Relaxed structures: InAl5As6

One point defect at a time was put into InAl5As6: Al vacancy (site 3 of 5); In-on-Al antisite (site 4 of 5). The perfect cell has 48 atoms. Its lattice was held, and the atoms relaxed.

InAl5As6 (P3m1), relaxed in LDA (CP2K):
{"group": "P3m1", "cell": {"a": 4.03, "c": 19.753}, "sites": [["Al", "1a", 0, 0, 0.1697], ["Al", "1a", 0, 0, 0.6601], ["Al", "1b", "1/3", "2/3", 0.006], ["Al", "1b", "1/3", "2/3", 0.4968], ["Al", "1c", "2/3", "1/3", 0.3332], ["As", "1a", 0, 0, 0.2932], ["As", "1a", 0, 0, 0.7826], ["As", "1b", "1/3", "2/3", 0.1296], ["As", "1b", "1/3", "2/3", 0.6204], ["As", "1c", "2/3", "1/3", 0.4567], ["As", "1c", "2/3", "1/3", 0.9668], ["In", "1c", "2/3", "1/3", 0.8347]]}

A neutral Al vacancy (site 3 of 5) in InAl5As6 (P3m1), 48-atom cell, spin-polarized, relaxed in PBEsol (VASP):
{"group": "P3m1", "cell": {"a": 8.129, "c": 19.92}, "sites": [["Al", "1a", 0, 0, 0.6651], ["Al", "1b", "1/3", "2/3", 0.9929], ["Al", "1c", "2/3", "1/3", 0.3418], ["Al", "1c", "2/3", "1/3", 0.829], ["Al", "3d", 0.0009, 0.5005, 0.6633], ["Al", "3d", 0.1666, 0.3332, 0.8288], ["Al", "3d", 0.172, 0.344, 0.3446], ["Al", "3d", 0.3322, 0.1661, 0.9935], ["Al", "3d", 0.3354, 0.1677, 0.5032], ["As", "1a", 0, 0, 0.0352], ["As", "1a", 0, 0, 0.5417], ["As", "1b", "1/3", "2/3", 0.3942], ["As", "1b", "1/3", "2/3", 0.8694], ["As", "1c", "2/3", "1/3", 0.2179], ["As", "1c", "2/3", "1/3", 0.7052], ["As", "3d", 0.0001, 0.5001, 0.033], ["As", "3d", 0.0097, 0.5049, 0.5399], ["As", "3d", 0.1669, 0.3337, 0.7054], ["As", "3d", 0.1681, 0.3363, 0.22], ["As", "3d", 0.3321, 0.1661, 0.3793], ["As", "3d", 0.3329, 0.1665, 0.8698], ["In", "1a", 0, 0, 0.1678], ["In", "3d", 0.0008, 0.5004, 0.1647]]}

A neutral Al vacancy (site 3 of 5) in InAl5As6 (P3m1), 48-atom cell, spin-polarized, relaxed in LDA (CP2K):
{"group": "P3m1", "cell": {"a": 8.06, "c": 19.753}, "sites": [["Al", "1a", 0, 0, 0.9929], ["Al", "1b", "1/3", "2/3", 0.342], ["Al", "1b", "1/3", "2/3", 0.8287], ["Al", "1c", "2/3", "1/3", 0.6651], ["Al", "3d", 0.0022, 0.5011, 0.5033], ["Al", "3d", 0.166, 0.332, 0.6631], ["Al", "3d", 0.3226, 0.1613, 0.3449], ["Al", "3d", 0.3334, 0.1667, 0.8287], ["Al", "3d", 0.5005, 0.0011, 0.9934], ["As", "1a", 0, 0, 0.3948], ["As", "1a", 0, 0, 0.8694], ["As", "1b", "1/3", "2/3", 0.2181], ["As", "1b", "1/3", "2/3", 0.7049], ["As", "1c", "2/3", "1/3", 0.0348], ["As", "1c", "2/3", "1/3", 0.5418], ["As", "3d", 0.1611, 0.3221, 0.5397], ["As", "3d", 0.1666, 0.3332, 0.0327], ["As", "3d", 0.3304, 0.1652, 0.2204], ["As", "3d", 0.3329, 0.1665, 0.7054], ["As", "3d", 0.5002, 0.0003, 0.8697], ["As", "3d", 0.5006, 0.0011, 0.3795], ["In", "1c", "2/3", "1/3", 0.1678], ["In", "3d", 0.1662, 0.3324, 0.1646]]}

A neutral In-on-Al antisite (site 4 of 5) in InAl5As6 (P3m1), 48-atom cell, relaxed in PBEsol (VASP):
{"group": "P3m1", "cell": {"a": 8.129, "c": 19.92}, "sites": [["Al", "1b", "1/3", "2/3", 0.503], ["Al", "1b", "1/3", "2/3", 0.996], ["Al", "1c", "2/3", "1/3", 0.3379], ["Al", "1c", "2/3", "1/3", 0.8306], ["Al", "3d", 0.1668, 0.3335, 0.3395], ["Al", "3d", 0.1678, 0.3355, 0.8322], ["Al", "3d", 0.3334, 0.1667, 0.9944], ["Al", "3d", 0.3361, 0.168, 0.5014], ["Al", "3d", 0.5002, 0.0005, 0.6667], ["As", "1a", 0, 0, 0.0336], ["As", "1a", 0, 0, 0.5358], ["As", "1b", "1/3", "2/3", 0.3795], ["As", "1b", "1/3", "2/3", 0.8733], ["As", "1c", "2/3", "1/3", 0.216], ["As", "1c", "2/3", "1/3", 0.7069], ["As", "3d", 0.1667, 0.3334, 0.217], ["As", "3d", 0.174, 0.3481, 0.7095], ["As", "3d", 0.3335, 0.1668, 0.8708], ["As", "3d", 0.3349, 0.1675, 0.3781], ["As", "3d", 0.5001, 0.0001, 0.5431], ["As", "3d", 0.5003, 0.0006, 0.0339], ["In", "1a", 0, 0, 0.1654], ["In", "1a", 0, 0, 0.6665], ["In", "3d", 0.0003, 0.5002, 0.1653]]}

A neutral In-on-Al antisite (site 4 of 5) in InAl5As6 (P3m1), 48-atom cell, relaxed in LDA (CP2K):
{"group": "P3m1", "cell": {"a": 8.06, "c": 19.753}, "sites": [["Al", "1b", "1/3", "2/3", 0.503], ["Al", "1b", "1/3", "2/3", 0.9959], ["Al", "1c", "2/3", "1/3", 0.338], ["Al", "1c", "2/3", "1/3", 0.8305], ["Al", "3d", 0.1668, 0.3335, 0.3396], ["Al", "3d", 0.1677, 0.3355, 0.8322], ["Al", "3d", 0.3334, 0.1667, 0.9943], ["Al", "3d", 0.336, 0.168, 0.5015], ["Al", "3d", 0.5003, 0.0005, 0.6667], ["As", "1a", 0, 0, 0.0334], ["As", "1a", 0, 0, 0.5357], ["As", "1b", "1/3", "2/3", 0.3796], ["As", "1b", "1/3", "2/3", 0.8733], ["As", "1c", "2/3", "1/3", 0.2162], ["As", "1c", "2/3", "1/3", 0.7069], ["As", "3d", 0.1667, 0.3334, 0.2172], ["As", "3d", 0.1744, 0.3487, 0.7095], ["As", "3d", 0.3335, 0.1668, 0.8707], ["As", "3d", 0.3349, 0.1675, 0.3782], ["As", "3d", 0.5001, 0.0001, 0.5431], ["As", "3d", 0.5003, 0.0005, 0.0336], ["In", "1a", 0, 0, 0.1653], ["In", "1a", 0, 0, 0.6666], ["In", "3d", 0.0003, 0.5001, 0.1652]]}
